Relaxed structures: KHgSe

Films of KHgSe with (001) faces were cut to different thicknesses. Each has the bulk's composition, and bare surfaces. Indices refer to the conventional cell of the ordered crystal (C2/m). The in-plane lattice was held at the bulk's, and all atoms relaxed.

KHgSe (C2/m), relaxed in r2SCAN (VASP):
{"group": "C2/m", "cell": {"a": 11.369, "b": 4.472, "c": 7.454, "beta": 100.54}, "sites": [["Hg", "4i", 0.1046, 0.5, 0.9336], ["K", "4i", 0.1192, 0, 0.3066], ["Se", "4i", 0.1803, 0, 0.7608]]}

The (001) surface of KHgSe (C2/m), 7.2 Å film, relaxed in r2SCAN (VASP):
6
Lattice="4.4706 0 0 -2.2353 5.6844 0 0 0 17.4264" pbc="T T F"
K 0 2.354 6.544
Se 2.235 4.707 6.936
Hg 2.235 0.096 8.217
Hg 2.235 2.671 9.209
Se 0 3.744 10.491
K 0 0.413 10.882

The (001) surface of KHgSe (C2/m), 7.2 Å film, relaxed in PBEsol (VASP):
6
Lattice="4.4457 0 0 -2.2229 5.6338 0 0 0 17.4264" pbc="T T F"
K 0 2.316 6.582
Se 2.223 4.653 6.975
Hg 2.223 0.073 8.251
Hg 2.223 2.67 9.175
Se 0 3.723 10.452
K 0 0.426 10.844

The (001) surface of KHgSe (C2/m), 14.5 Å film, relaxed in r2SCAN (VASP):
12
Lattice="4.4706 0 0 -2.2353 5.6844 0 0 0 24.66" pbc="T T F"
K 0 2.364 6.494
Se 2.235 4.716 6.892
Hg 2.235 0.116 8.165
Hg 2.235 2.683 9.151
Se 0 3.768 10.423
K 0 0.456 10.908
K 0 3.694 13.752
Se 0 0.382 14.237
Hg 2.235 1.468 15.509
Hg 2.235 4.034 16.495
Se 0 5.119 17.768
K 0 1.786 18.166

The (001) surface of KHgSe (C2/m), 14.5 Å film, relaxed in PBEsol (VASP):
12
Lattice="4.4457 0 0 -2.2229 5.6338 0 0 0 24.66" pbc="T T F"
K 0 2.323 6.576
Se 2.223 4.658 6.976
Hg 2.223 0.094 8.242
Hg 2.223 2.679 9.164
Se 0 3.737 10.43
K 0 0.459 10.921
K 0 3.655 13.739
Se 0 0.377 14.23
Hg 2.223 1.434 15.496
Hg 2.223 4.019 16.418
Se 0 5.09 17.684
K 0 1.791 18.084

The (001) surface of KHgSe (C2/m), 21.7 Å film, relaxed in r2SCAN (VASP):
18
Lattice="4.4706 0 0 -2.2353 5.6844 0 0 0 31.8935" pbc="T T F"
K 0 2.372 6.436
Se 2.235 4.724 6.837
Hg 2.235 0.126 8.111
Hg 2.235 2.694 9.093
Se 0 3.778 10.368
K 0 0.466 10.857
K 0 3.704 13.697
Se 0 0.391 14.192
Hg 2.235 1.487 15.458
Hg 2.235 4.047 16.435
Se 0 5.143 17.701
K 0 1.83 18.196
K 0 5.068 21.036
Se 0 1.756 21.526
Hg 2.235 2.84 22.8
Hg 2.235 5.408 23.783
Se 2.235 0.81 25.057
K 0 3.162 25.458

The (001) surface of KHgSe (C2/m), 21.7 Å film, relaxed in PBEsol (VASP):
18
Lattice="4.4457 0 0 -2.2229 5.6338 0 0 0 31.8935" pbc="T T F"
K 0 2.331 6.568
Se 2.223 4.665 6.968
Hg 2.223 0.105 8.232
Hg 2.223 2.688 9.156
Se 0 3.742 10.423
K 0 0.464 10.916
K 0 3.66 13.732
Se 0 0.381 14.232
Hg 2.223 1.454 15.49
Hg 2.223 4.03 16.403
Se 0 5.104 17.662
K 0 1.825 18.162
K 0 5.021 20.978
Se 0 1.743 21.47
Hg 2.223 2.796 22.738
Hg 2.223 5.38 23.662
Se 2.223 0.819 24.926
K 0 3.153 25.326
